Relaxed structures: TiMnCo4Sn2

In TiMnCo4Sn2, every Sn atom was replaced by Si or Pb. Each began in the structure of TiMnCo4Sn2, and the atoms and the lattice relaxed within its symmetry.

TiMnCo4Sn2 (P4/nmm), spin-polarized, relaxed in PBEsol:
{"group": "P4/nmm", "origin": 2, "cell": {"a": 4.217, "c": 11.893}, "sites": [["Co", "2a", 0.25, 0.75, 0], ["Co", "2b", 0.25, 0.75, 0.5], ["Co", "4f", 0.25, 0.75, 0.2489], ["Mn", "2c", 0.25, 0.25, 0.8761], ["Sn", "2c", 0.25, 0.25, 0.1214], ["Sn", "2c", 0.25, 0.25, 0.6271], ["Ti", "2c", 0.25, 0.25, 0.3724]]}

TiMnCo4Pb2 (P4/nmm), held on the lattice of TiMnCo4Sn2, spin-polarized, relaxed in PBEsol:
{"group": "P4/nmm", "origin": 2, "cell": {"a": 4.217, "c": 11.893}, "sites": [["Co", "2a", 0.25, 0.75, 0], ["Co", "2b", 0.25, 0.75, 0.5], ["Co", "4f", 0.25, 0.75, 0.2488], ["Mn", "2c", 0.25, 0.25, 0.8761], ["Pb", "2c", 0.25, 0.25, 0.1219], ["Pb", "2c", 0.25, 0.25, 0.6266], ["Ti", "2c", 0.25, 0.25, 0.3723]]}
